Relaxed structures: V2W5N7

Shear strain was applied to V2W5N7 between [010] and [001]. The strain is the decrease of the right angle between them, in hundredths of a radian. Indices refer to the conventional cell of the ordered crystal (Amm2). On the hexagonal axes of the simpler crystal in which V and W aren't told apart, [001] is of the type <10-10> and [010] is of the type <11-20>. Only the atoms relaxed in the strained cells.

V2W5N7 (Amm2), +1.5% shear strain between [010] and [001], relaxed in PBE:
{"group": "Pm", "cell": {"a": 2.852, "b": 2.822, "c": 17.237, "beta": 93.89}, "sites": [["N", "1a", 0.0499, 0, 0.0973], ["N", "1a", 0.1904, 0, 0.3788], ["N", "1a", 0.3327, 0, 0.6672], ["N", "1a", 0.4752, 0, 0.9514], ["N", "1a", 0.6199, 0, 0.2405], ["N", "1a", 0.7631, 0, 0.5244], ["N", "1a", 0.904, 0, 0.8058], ["V", "1b", 0.1427, 0.5, 0.2856], ["V", "1b", 0.8553, 0.5, 0.7122], ["W", "1b", 0.2869, 0.5, 0.5744], ["W", "1b", 0.4274, 0.5, 0.8543], ["W", "1b", 0.5743, 0.5, 0.1478], ["W", "1b", 0.7135, 0.5, 0.4271], ["W", "1b", 0.998, 0.5, 0.9998]]}

V2W5N7 (Amm2), +3% shear strain between [010] and [001], relaxed in PBE:
{"group": "Pm", "cell": {"a": 2.852, "b": 2.822, "c": 17.217, "beta": 93.03}, "sites": [["N", "1a", 0.0511, 0, 0.0973], ["N", "1a", 0.1914, 0, 0.3788], ["N", "1a", 0.332, 0, 0.6672], ["N", "1a", 0.4747, 0, 0.9514], ["N", "1a", 0.6195, 0, 0.2405], ["N", "1a", 0.7641, 0, 0.5244], ["N", "1a", 0.9052, 0, 0.8058], ["V", "1b", 0.1425, 0.5, 0.2856], ["V", "1b", 0.8547, 0.5, 0.7122], ["W", "1b", 0.2867, 0.5, 0.5745], ["W", "1b", 0.4277, 0.5, 0.8543], ["W", "1b", 0.5746, 0.5, 0.1478], ["W", "1b", 0.7133, 0.5, 0.4271], ["W", "1b", 0.9961, 0.5, 0.9997]]}

V2W5N7 (Amm2), +4.5% shear strain between [010] and [001], relaxed in PBE:
{"group": "Pm", "cell": {"a": 2.853, "b": 2.822, "c": 17.198, "beta": 92.18}, "sites": [["N", "1a", 0.0524, 0, 0.0973], ["N", "1a", 0.1924, 0, 0.3788], ["N", "1a", 0.3311, 0, 0.6672], ["N", "1a", 0.474, 0, 0.9513], ["N", "1a", 0.6193, 0, 0.2405], ["N", "1a", 0.7652, 0, 0.5244], ["N", "1a", 0.9062, 0, 0.8057], ["V", "1b", 0.1423, 0.5, 0.2856], ["V", "1b", 0.8539, 0.5, 0.7122], ["W", "1b", 0.2867, 0.5, 0.5745], ["W", "1b", 0.4278, 0.5, 0.8543], ["W", "1b", 0.5751, 0.5, 0.1479], ["W", "1b", 0.7132, 0.5, 0.4271], ["W", "1b", 0.9938, 0.5, 0.9997]]}
